Relaxed structures: GaAl3As2SbP

One point defect at a time was put into GaAl3As2SbP: Al vacancy (next to 3 As and 1 Sb); Ga-on-P antisite; As interstitial. The perfect cell has 32 atoms. Its lattice was held, and the atoms relaxed.

A neutral Al vacancy (next to 3 As and 1 Sb) in GaAl3As2SbP (Pm), 32-atom cell, spin-polarized, relaxed in PBEsol (VASP):
31
Lattice="4.6932 0 6.6299 -2.3377 8.1201 6.6236 -2.3377 -8.1201 6.6236" pbc="T T T"
Sb 1.189 -1.965 4.087
Al 1.153 -1.968 6.736
Al 1.198 2.03 6.737
As 0.056 -4.14 7.17
As -0.029 0.06 7.595
As -0.029 4 7.595
Ga 0.231 -4.118 9.641
Al 3.369 -2.012 9.892
Al 3.388 2.03 9.905
Ga 0.102 0.127 10.092
Ga 0.102 3.933 10.092
Sb -1.137 -6.09 10.713
P 2.36 -4.061 10.696
Sb -1.149 -2.095 10.711
P 2.375 0.02 10.806
P 2.375 4.04 10.806
Sb -1.262 2.03 11.618
Al 2.333 -4.036 13.142
Al 2.336 0.068 13.26
Al 2.336 3.992 13.26
Al -1.185 -2.092 13.36
As -2.282 0.08 13.794
As 1.214 -6.09 14.043
As 1.179 -2.022 14.043
As 1.179 6.082 14.043
As 1.081 2.03 14.056
Ga -2.107 0.058 16.264
Al 1.031 -2.048 16.515
Al 1.152 2.03 16.567
P 0.022 0.001 17.319
Al -0.005 -0.024 19.766

A neutral Ga-on-P antisite in GaAl3As2SbP (Pm), 32-atom cell, spin-polarized, relaxed in PBEsol (VASP):
32
Lattice="4.6932 0 6.6299 -2.3377 8.1201 6.6236 -2.3377 -8.1201 6.6236" pbc="T T T"
Al -0.006 0 0.117
Al 1.233 -2.017 6.752
Al 1.233 2.017 6.752
As 0.013 -4.046 7.434
As 0.007 0 7.444
As 0.013 4.046 7.434
As 3.551 -2.046 7.556
As 3.551 2.046 7.556
Ga 0.133 -4.03 9.885
Ga 0.103 0 9.895
Ga 0.133 4.03 9.885
Al 3.4 -1.995 10.006
Al 3.4 1.995 10.006
Sb -1.287 -2.028 10.698
Sb -1.287 2.028 10.698
Sb -1.081 -6.13 10.767
P 2.335 -3.977 10.792
P 2.321 0 10.798
P 2.335 3.977 10.792
Sb -1.081 6.13 10.767
Al 2.352 -4.082 13.211
Al 2.331 0 13.229
Al 2.352 4.082 13.211
Al -1.144 -2.063 13.29
Al -1.144 2.063 13.29
As 1.187 -2.063 14.026
As -2.275 0 13.999
As 1.187 2.063 14.026
Ga -2.077 0 16.374
Al 0.888 -2.144 16.481
Al 0.888 2.144 16.481
Ga 0.19 0 17.535

A neutral As interstitial in GaAl3As2SbP (Pm), 32-atom cell, spin-polarized, relaxed in PBEsol (VASP):
33
Lattice="4.6932 0 6.6299 -2.3377 8.1201 6.6236 -2.3377 -8.1201 6.6236" pbc="T T T"
Al -0.227 -0.08 0.706
Sb 1.169 -2.057 4.213
Sb 1.224 2.045 4.296
Al -2.32 4.116 6.59
Al 1.092 -2.096 6.802
Al 1.163 1.978 6.888
As -0.067 -4.15 7.478
As -0.055 -0.054 7.5
As -0.01 4.044 7.506
As 3.388 -2.201 7.645
As 3.41 2.077 7.827
Ga 0.107 -4.043 9.923
Ga 0.155 0.008 9.937
Ga 0.194 4.073 9.946
Al 3.338 -2.058 10.086
Al 3.366 2.089 10.237
P 2.325 -4.111 10.741
Sb -1.176 2.056 10.709
Sb -1.194 -2 10.787
P 2.35 -0.005 10.838
P 2.379 4.174 10.843
As -3.977 0.883 12.023
Al 2.334 -4.32 13.144
Al 2.301 -0.061 13.238
Al -1.232 1.97 13.314
Al -1.172 -2.077 13.383
As 1.22 -2.195 13.918
As 1.182 2.07 13.85
As -2.355 -0.065 14.205
Al 1.101 2.154 16.278
Al 1.129 -2.145 16.353
Ga -2.206 -0.004 16.645
P 0.116 -0.016 16.655
